Relaxed structures: Zn2SeTe

One point defect at a time was put into Zn2SeTe: Zn vacancy (site 5 of 6); Te vacancy (site 2 of 3); Te interstitial. The perfect cell has 36 atoms. Its lattice was held, and the atoms relaxed.

A neutral Zn vacancy (site 5 of 6) in Zn2SeTe (P3m1), 36-atom cell, relaxed in PBE (GPAW):
{"group": "P31m", "cell": {"a": 7.282, "c": 20.674}, "sites": [["Se", "1a", 0, 0, 0.1289], ["Se", "1a", 0, 0, 0.7874], ["Se", "2b", "1/3", "2/3", 0.1287], ["Se", "2b", "1/3", "2/3", 0.7938], ["Se", "3c", 0, 0.334, 0.2863], ["Te", "1a", 0, 0, 0.451], ["Te", "2b", "1/3", "2/3", 0.4534], ["Te", "3c", 0, 0.3047, 0.6292], ["Te", "3c", 0, 0.3334, 0.9594], ["Zn", "1a", 0, 0, 0.0085], ["Zn", "1a", 0, 0, 0.3221], ["Zn", "2b", "1/3", "2/3", 0.0084], ["Zn", "2b", "1/3", "2/3", 0.3236], ["Zn", "2b", "1/3", "2/3", 0.6735], ["Zn", "3c", 0, 0.3197, 0.8277], ["Zn", "3c", 0, 0.3323, 0.5033], ["Zn", "3c", 0, 0.3336, 0.1655]]}

A neutral Te vacancy (site 2 of 3) in Zn2SeTe (P3m1), 36-atom cell, relaxed in PBE (GPAW):
35
Lattice="0 7.2816 0 -6.3061 -3.6408 0 0 0 20.6736" pbc="T T T"
Zn -2.112 -1.205 0.174
Zn -4.22 2.424 0.174
Zn -0.031 2.44 0.168
Se -2.112 -1.213 2.676
Se -4.214 2.428 2.676
Se -0.012 2.429 2.671
Zn -4.215 -2.426 3.426
Zn -2.111 1.215 3.412
Zn -0.01 4.854 3.412
Se -2.104 1.21 5.919
Se -0.002 4.85 5.919
Se -4.209 -2.429 5.951
Zn -4.205 2.405 6.676
Zn -0.021 2.435 6.678
Zn -2.087 6.073 6.676
Te -4.199 2.317 9.37
Te -0.066 2.461 9.381
Te -2.008 6.111 9.37
Zn -4.183 4.837 9.763
Zn -2.088 1.218 10.523
Zn -0.001 4.833 10.523
Te -2.169 1.025 13.105
Te -6.18 1.359 13.105
Zn -3.804 3.155 13.899
Zn -2.537 5.351 13.899
Zn -0.268 2.577 14.034
Se -2.144 -1.227 16.394
Se -4.218 2.463 16.394
Se -0.001 2.423 16.467
Zn -2.157 1.214 17.153
Zn -4.159 4.824 17.238
Zn -0.032 4.895 17.153
Te -4.225 -2.42 19.903
Te -2.123 1.215 19.853
Te -0.016 4.865 19.853

A neutral Te interstitial in Zn2SeTe (P3m1), 36-atom cell, relaxed in PBE (GPAW):
37
Lattice="0 7.2816 0 -6.3061 -3.6408 0 0 0 20.6736" pbc="T T T"
Zn -2.267 -1.157 0.044
Zn -4.278 2.466 0.123
Zn -0.105 2.447 0.178
Se -2.381 -1.102 2.495
Se -4.311 2.476 2.577
Se -0.138 2.477 2.646
Zn -0.26 4.979 3.091
Zn -4.329 -2.419 3.418
Zn -2.235 1.272 3.4
Se -0.286 5.929 5.374
Te -5.02 0.331 5.766
Se -1.798 1.24 5.918
Se -3.989 4.534 5.936
Zn -2.258 -1.2 6.744
Zn -6.037 -1.724 6.928
Zn -3.728 2.297 6.966
Te -2.061 5.982 9.374
Te -6.244 -1.376 9.505
Te -4.108 2.354 9.526
Zn -6.263 1.107 10.308
Zn -2.044 1.073 10.471
Zn -4.107 4.786 10.475
Te -0.008 4.8 12.968
Te -2.098 1.137 13.083
Te -4.185 4.799 13.086
Zn -6.304 -1.242 13.984
Zn -4.229 2.351 13.99
Zn -2.075 5.994 14.039
Se -0.048 2.424 16.443
Se -4.266 2.396 16.451
Se -2.14 6.041 16.49
Zn -4.271 -2.451 17.167
Zn -2.149 1.209 17.168
Zn -0.047 4.83 17.237
Te -4.344 -2.408 19.802
Te -2.19 1.269 19.803
Te -0.105 4.882 19.884
